Relaxed structures: Sb2STe2

Sheets with different numbers of (0001) layers were taken from layered Sb2STe2, stacked as in the bulk. Each sheet stands free in vacuum, and its atoms and in-plane lattice relaxed.

A sheet of Sb2STe2 (R3m), 1 layer, relaxed in PBE+D3(BJ) (VASP):
5
Lattice="4.1153 0 0 -2.0576 3.5639 0 0 0 20.1431" pbc="T T F"
S 0 2.376 6.499
Sb 2.058 1.188 7.78
Te 0 0 9.823
Sb 0 2.376 11.866
Te 2.058 1.188 13.658

A sheet of Sb2STe2 (R3m), 2 layers, relaxed in PBE+D3(BJ) (VASP):
10
Lattice="4.1257 0 0 -2.0629 3.573 0 0 0 29.7036" pbc="T T F"
S 0 2.382 6.441
Sb 2.063 1.191 7.711
Te 0 0 9.757
Sb 0 2.382 11.796
Te 2.063 1.191 13.585
S 0 0 16.125
Sb 0 2.382 17.425
Te 2.063 1.191 19.446
Sb 0 0 21.491
Te 0 2.382 23.275

A sheet of Sb2STe2 (R3m), 3 layers, relaxed in PBE+D3(BJ) (VASP):
15
Lattice="4.1325 0 0 -2.0663 3.5789 0 0 0 39.2641" pbc="T T F"
S 0 2.386 6.426
Sb 2.066 1.193 7.692
Te 0 0 9.732
Sb 0 2.386 11.775
Te 2.066 1.193 13.558
S 0 0 16.061
Sb 0 2.386 17.359
Te 2.066 1.193 19.371
Sb 0 0 21.425
Te 0 2.386 23.203
S 2.066 1.193 25.718
Sb 0 0 27.019
Te 0 2.386 29.025
Sb 2.066 1.193 31.073
Te 0 0 32.846
